Tetragonal V6Zn2CSe from first principles

This crystal was built from Mn6Zn2CSe (P4/mmm; itself made from Mn3ZnN by substitution) by replacing Mn by V.

PBEsol: plane-wave DFT (VASP), gave the structure
MACE-MPA-0: machine-learned potential, relaxed for itself

Computing times, on virtual CPUs of a shared server
Method | k-points | One run
PBEsol (VASP) | 8×8×4 | 3.1 min on 8 CPUs
MACE-MPA-0 | n/a | under 1 s on 1 CPU
One run is the wall time to compute the 10-atom cell from scratch, at fixed geometry with those k-points, plus any analysis of its bands, orbitals and charges, which differs between methods.

A machine-learned potential finds that this structure, once disturbed, distorts and gains at least 389 meV per atom. The density of states is a broadened average over interpolated bands, and can be 20% or more from the value at the Fermi level itself. The formation energy's elemental references include diamond-cubic C. The spins were started parallel, and another order may lie lower.

Tetragonal, P4/mmm (No. 123), with a = 4.236 Å, c = 8.230 Å
C 1d (1/2, 1/2, 1/2)
V 2f (0, 1/2, 0), 2h (1/2, 1/2, 0.278), 2e (0, 1/2, 1/2)
Zn 2g (0, 0, 0.258)
Se 1c (1/2, 1/2, 0)

Method | Formation energy (eV/atom) | Spin moment per atom (μB) | Volume per atom (Å³) | Density of states at E_F (states/eV per atom)
PBEsol | 0.332 | 0.23 | 14.77 | 1.23
MACE-MPA-0 | 0.256 | n/a | 14.84 | n/a

It has no band gap in PBEsol, and the states at the Fermi level are mainly V d.

At 0 K, MACE-MPA-0 finds it unstable against strain. In PBEsol it is unstable against its elements.